Relaxed structures: SrSn4Se5

In SrSn4Se5, a fraction x of the Se atoms was replaced by S. Every composition used one cell of 10 atoms with 5 of these sites, and the atoms and the lattice relaxed.

SrSn4Se5 (Immm), relaxed in vdW-DF2 (VASP):
{"group": "Immm", "cell": {"a": 4.474, "b": 6.318, "c": 22.37}, "sites": [["Se", "2d", 0, 0.5, 0], ["Se", "4j", 0, 0.5, 0.1994], ["Se", "4j", 0, 0.5, 0.3988], ["Sn", "4i", 0, 0, 0.2007], ["Sn", "4i", 0, 0, 0.3993], ["Sr", "2a", 0, 0, 0]]}

SrSn4Se5 (Immm), relaxed in HISS+SOC (our DFT code):
{"group": "Immm", "cell": {"a": 4.292, "b": 6.057, "c": 21.506}, "sites": [["Se", "2d", 0, 0.5, 0], ["Se", "4j", 0, 0.5, 0.1987], ["Se", "4j", 0, 0.5, 0.3961], ["Sn", "4i", 0, 0, 0.2018], ["Sn", "4i", 0, 0, 0.399], ["Sr", "2a", 0, 0, 0]]}

SrSn4Se3S2 (Immm), unstable to distortion according to a learned potential, relaxed in PBEsol (our DFT code):
{"group": "Immm", "cell": {"a": 4.185, "b": 5.941, "c": 21.001}, "sites": [["S", "4j", 0, 0.5, 0.3987], ["Se", "2d", 0, 0.5, 0], ["Se", "4j", 0, 0.5, 0.2007], ["Sn", "4i", 0, 0, 0.1966], ["Sn", "4i", 0, 0, 0.3984], ["Sr", "2a", 0, 0, 0]]}

SrSn4Se2S3 (Imm2), unstable to distortion according to a learned potential, relaxed in PBEsol (our DFT code):
{"group": "Imm2", "cell": {"a": 4.167, "b": 5.879, "c": 20.833}, "sites": [["S", "2b", 0, 0.5, 0.6047], ["S", "2b", 0, 0.5, 0.8009], ["S", "2b", 0, 0.5, 0.9968], ["Se", "2b", 0, 0.5, 0.196], ["Se", "2b", 0, 0.5, 0.3983], ["Sn", "2a", 0, 0, 0.2039], ["Sn", "2a", 0, 0, 0.3989], ["Sn", "2a", 0, 0, 0.596], ["Sn", "2a", 0, 0, 0.7984], ["Sr", "2a", 0, 0, 0.0062]]}

SrSn4Se2S3 (Imm2), unstable to distortion according to a learned potential, relaxed in vdW-DF2 (VASP):
{"group": "Imm2", "cell": {"a": 4.372, "b": 6.165, "c": 21.987}, "sites": [["S", "2b", 0, 0.5, 0.5991], ["S", "2b", 0, 0.5, 0.796], ["S", "2b", 0, 0.5, 0.993], ["Se", "2b", 0, 0.5, 0.1948], ["Se", "2b", 0, 0.5, 0.3989], ["Sn", "2a", 0, 0, 0.2054], ["Sn", "2a", 0, 0, 0.4039], ["Sn", "2a", 0, 0, 0.6003], ["Sn", "2a", 0, 0, 0.802], ["Sr", "2a", 0, 0, 0.0066]]}

SrSn4Se2S3 (Imm2), unstable to distortion according to a learned potential, relaxed in HISS+SOC (our DFT code):
{"group": "Imm2", "cell": {"a": 4.199, "b": 5.924, "c": 21.245}, "sites": [["S", "2b", 0, 0.5, 0.6023], ["S", "2b", 0, 0.5, 0.7959], ["S", "2b", 0, 0.5, 0.9904], ["Se", "2b", 0, 0.5, 0.1941], ["Se", "2b", 0, 0.5, 0.3967], ["Sn", "2a", 0, 0, 0.2065], ["Sn", "2a", 0, 0, 0.4035], ["Sn", "2a", 0, 0, 0.602], ["Sn", "2a", 0, 0, 0.8016], ["Sr", "2a", 0, 0, 0.0069]]}

SrSn4SeS4 (Imm2), unstable to distortion according to a learned potential, relaxed in PBEsol (our DFT code):
{"group": "Imm2", "cell": {"a": 4.133, "b": 5.844, "c": 20.685}, "sites": [["S", "2b", 0, 0.5, 0.0024], ["S", "2b", 0, 0.5, 0.1985], ["S", "2b", 0, 0.5, 0.397], ["S", "2b", 0, 0.5, 0.601], ["Se", "2b", 0, 0.5, 0.8014], ["Sn", "2a", 0, 0, 0.1977], ["Sn", "2a", 0, 0, 0.4035], ["Sn", "2a", 0, 0, 0.6017], ["Sn", "2a", 0, 0, 0.7979], ["Sr", "2a", 0, 0, 0.9988]]}

SrSn4S5 (Immm), unstable to distortion according to a learned potential, relaxed in PBEsol (our DFT code):
{"group": "Immm", "cell": {"a": 4.106, "b": 5.798, "c": 20.54}, "sites": [["S", "2d", 0, 0.5, 0], ["S", "4j", 0, 0.5, 0.1986], ["S", "4j", 0, 0.5, 0.3968], ["Sn", "4i", 0, 0, 0.2019], ["Sn", "4i", 0, 0, 0.3992], ["Sr", "2a", 0, 0, 0]]}

SrSn4S5 (Immm), unstable to distortion according to a learned potential, relaxed in vdW-DF2 (VASP):
{"group": "Immm", "cell": {"a": 4.302, "b": 6.073, "c": 21.492}, "sites": [["S", "2d", 0, 0.5, 0], ["S", "4j", 0, 0.5, 0.1996], ["S", "4j", 0, 0.5, 0.3996], ["Sn", "4i", 0, 0, 0.2006], ["Sn", "4i", 0, 0, 0.3995], ["Sr", "2a", 0, 0, 0]]}

SrSn4S5 (Immm), unstable to distortion according to a learned potential, relaxed in HISS+SOC (our DFT code):
{"group": "Immm", "cell": {"a": 4.143, "b": 5.848, "c": 20.745}, "sites": [["S", "2d", 0, 0.5, 0], ["S", "4j", 0, 0.5, 0.1987], ["S", "4j", 0, 0.5, 0.3968], ["Sn", "4i", 0, 0, 0.2015], ["Sn", "4i", 0, 0, 0.399], ["Sr", "2a", 0, 0, 0]]}
